Crystal record: V5Ni3Ga18 (Cm)

The starting structure is that of Co5Ni3Al18 (Cm), with Co replaced by V, and Al replaced by Ga.

Method
VASP relaxed the atoms and the lattice in PBE, with PBE PAW potentials (V_pv, Ni_pv, Ga_d), a 520 eV cutoff, Gaussian smearing of 0.1 eV and 7×7×2 k-points along the computed cell's own vectors. The spins are collinear and spin–orbit coupling is left out, so no moment has an orbital part. An atom's moment is the part within a sphere round it, so the atoms' moments needn't add up to the cell's. In a test, such moments on V to Ni lay typically 0.2 to 0.4 μB from measured ordered moments.

Computing times, on virtual CPUs of a shared Intel Xeon server
Method | k-points | Work | Runs | Total CPU time
PBE (VASP) | 7×7×2 | 1 cell of 26 atoms, relaxed | 5 | 36 h
A total includes any relaxation, mostly from another method's geometry, and further runs for band edges, spin states, other properties or references, whose cells and meshes can differ.

The PBE formation energy is against the pure elements, each relaxed by the same method, and has no fitted corrections. In a test on known compounds, such values lay typically 0.05 eV per atom from measured enthalpies, and over 0.18 in one case of ten. It doesn't show whether the crystal is stable against other compounds.

Results
Property | Method and value
Net spin moment of the 26-atom cell | PBE gives 1.17 μB
Formation energy | PBE gives −0.111 eV/atom
Volume | PBE gives 15.91 Å³ per atom

In PBE the state given has parallel spins, and no gap or one of under 0.1 eV. Its spins started with sizes of 2.5 μB on V and 1.5 μB on Ni. The crystal was relaxed from a start with parallel spins. No other order was tried, so the true one is left open. The relaxation kept the symmetry of the atoms and their starting spins. Any distortions of under 0.02 Å were then averaged out.

Structure
The crystal is monoclinic (Cm). Its 26-atom cell in extended XYZ format, in Å:
26
Lattice="6.3223 -2.0326 -0.0007 6.3223 2.0326 -0.0007 -4.3353 0 16.1004" pbc="T T T"
V 9.757 0 5.789
V 7.526 0 13.76
V 0.899 0 2.365
V -1.415 0 10.363
V 3.182 0 1.068
Ni 1.081 0 9.057
Ni 7.255 0 7.098
Ni 5.022 0 15.112
Ga 7.521 0 4.414
Ga 5.293 0 12.376
Ga 3.094 0 3.791
Ga 0.807 0 11.767
Ga 5.066 0 5.976
Ga 2.829 0 13.923
Ga 5.511 0 2.108
Ga 3.297 0 10.12
Ga 2.106 0 6.708
Ga -0.095 0 14.703
Ga 8.125 0 1.224
Ga 6.226 0 9.416
Ga -1.059 0 4.02
Ga 9.369 0 12.042
Ga 11.373 0 0.46
Ga 9.22 0 8.55
Ga -0.865 0 7.56
Ga -3.105 0 15.516

Spin moments in μB, in the same order of atoms:
PBE: 0.22 −0.10 0.32 0.05 0.55 0.00 0.00 0.02 0.00 0.00 −0.01 0.00 0.00 0.00 0.00 0.00 0.00 0.00 0.00 0.00 0.00 0.00 0.00 0.00 0.00 0.00